Relaxed structures: Rh2B

Films of Rh2B with (001) faces were cut to different thicknesses. Each has the bulk's composition, and bare surfaces. The in-plane lattice was held at the bulk's, and all atoms relaxed.

Rh2B (Pnnm), relaxed in r2SCAN:
{"group": "Pnnm", "cell": {"a": 4.554, "b": 4.95, "c": 3.174}, "sites": [["B", "2a", 0, 0, 0], ["Rh", "4g", 0.116, 0.7439, 0.5]]}

Rh2B (Pnnm), relaxed in PBEsol:
{"group": "Pnnm", "cell": {"a": 4.545, "b": 4.933, "c": 3.143}, "sites": [["B", "2a", 0, 0, 0], ["Rh", "4g", 0.1168, 0.7431, 0.5]]}

The (001) surface of Rh2B (Pnnm), 4.7 Å film, relaxed in r2SCAN:
9
Lattice="4.5545 0 0 0 4.9502 0 0 0 16.1428" pbc="T T F"
Rh 3.98 1.304 6.52
Rh 0.574 3.646 6.52
B 2.277 2.475 6.572
B 0 0 8.071
Rh 1.734 1.195 8.071
Rh 2.821 3.756 8.071
Rh 3.98 1.304 9.623
B 2.277 2.475 9.571
Rh 0.574 3.646 9.623

The (001) surface of Rh2B (Pnnm), 4.7 Å film, relaxed in PBEsol:
9
Lattice="4.5445 0 0 0 4.9329 0 0 0 16.1428" pbc="T T F"
Rh 3.971 1.3 6.547
Rh 0.574 3.633 6.547
B 2.272 2.466 6.567
B 0 0 8.071
Rh 1.725 1.195 8.071
Rh 2.82 3.738 8.071
Rh 3.971 1.3 9.596
B 2.272 2.466 9.576
Rh 0.574 3.633 9.596

The (001) surface of Rh2B (Pnnm), 6.3 Å film, relaxed in r2SCAN:
12
Lattice="4.5545 0 0 0 4.9502 0 0 0 17.7142" pbc="T T F"
Rh 3.977 1.319 6.504
Rh 0.578 3.632 6.504
B 2.277 2.475 6.594
B 0 0 7.996
Rh 1.745 1.214 8.084
Rh 2.81 3.737 8.084
Rh 4.022 1.261 9.63
Rh 0.533 3.689 9.63
B 2.277 2.475 9.718
B 0 0 11.12
Rh 1.699 1.156 11.21
Rh 2.855 3.794 11.21

The (001) surface of Rh2B (Pnnm), 6.3 Å film, relaxed in PBEsol:
12
Lattice="4.5445 0 0 0 4.9329 0 0 0 17.7142" pbc="T T F"
Rh 3.973 1.31 6.541
Rh 0.571 3.623 6.541
B 2.272 2.466 6.588
B 0 0 8.024
Rh 1.737 1.21 8.081
Rh 2.808 3.723 8.081
Rh 4.009 1.257 9.633
Rh 0.536 3.676 9.633
B 2.272 2.466 9.69
B 0 0 11.126
Rh 1.701 1.156 11.174
Rh 2.844 3.777 11.174

The (001) surface of Rh2B (Pnnm), 7.9 Å film, relaxed in r2SCAN:
15
Lattice="4.5545 0 0 0 4.9502 0 0 0 19.2856" pbc="T T F"
Rh 3.966 1.336 6.5
Rh 0.589 3.614 6.5
B 2.277 2.475 6.566
B 0 0 8.015
Rh 1.739 1.202 8.066
Rh 2.816 3.748 8.066
Rh 4.044 1.248 9.643
B 2.277 2.475 9.643
Rh 0.511 3.702 9.643
Rh 1.739 1.202 11.22
Rh 2.816 3.748 11.22
B 0 0 11.27
B 2.277 2.475 12.72
Rh 3.966 1.336 12.786
Rh 0.589 3.614 12.786

The (001) surface of Rh2B (Pnnm), 7.9 Å film, relaxed in PBEsol:
15
Lattice="4.5445 0 0 0 4.9329 0 0 0 19.2856" pbc="T T F"
Rh 3.962 1.329 6.547
Rh 0.583 3.604 6.547
B 2.272 2.466 6.574
B 0 0 8.043
Rh 1.732 1.198 8.075
Rh 2.812 3.735 8.075
Rh 4.028 1.252 9.643
B 2.272 2.466 9.643
Rh 0.517 3.681 9.643
B 0 0 11.243
Rh 1.732 1.198 11.211
Rh 2.812 3.735 11.211
Rh 3.962 1.329 12.739
B 2.272 2.466 12.712
Rh 0.583 3.604 12.739

The (001) surface of Rh2B (Pnnm), 9.4 Å film, relaxed in r2SCAN:
18
Lattice="4.5545 0 0 0 4.9502 0 0 0 20.857" pbc="T T F"
Rh 3.966 1.329 6.493
Rh 0.588 3.621 6.493
B 2.277 2.475 6.575
B 0 0 7.994
Rh 1.732 1.201 8.064
Rh 2.823 3.749 8.064
Rh 4.031 1.257 9.624
Rh 0.523 3.693 9.624
B 2.277 2.475 9.666
B 0 0 11.191
Rh 1.754 1.218 11.233
Rh 2.8 3.732 11.233
Rh 4.009 1.274 12.793
Rh 0.545 3.676 12.793
B 2.277 2.475 12.863
B 0 0 14.282
Rh 1.689 1.146 14.364
Rh 2.865 3.805 14.364

The (001) surface of Rh2B (Pnnm), 9.4 Å film, relaxed in PBEsol:
18
Lattice="4.5445 0 0 0 4.9329 0 0 0 20.857" pbc="T T F"
Rh 3.963 1.321 6.545
Rh 0.581 3.612 6.545
B 2.272 2.466 6.586
B 0 0 8.033
Rh 1.727 1.197 8.078
Rh 2.817 3.736 8.078
Rh 4.018 1.257 9.636
Rh 0.527 3.676 9.636
B 2.272 2.466 9.665
B 0 0 11.192
Rh 1.746 1.209 11.221
Rh 2.799 3.724 11.221
Rh 3.999 1.269 12.779
B 2.272 2.466 12.824
Rh 0.545 3.663 12.779
B 0 0 14.271
Rh 1.691 1.146 14.312
Rh 2.853 3.787 14.312
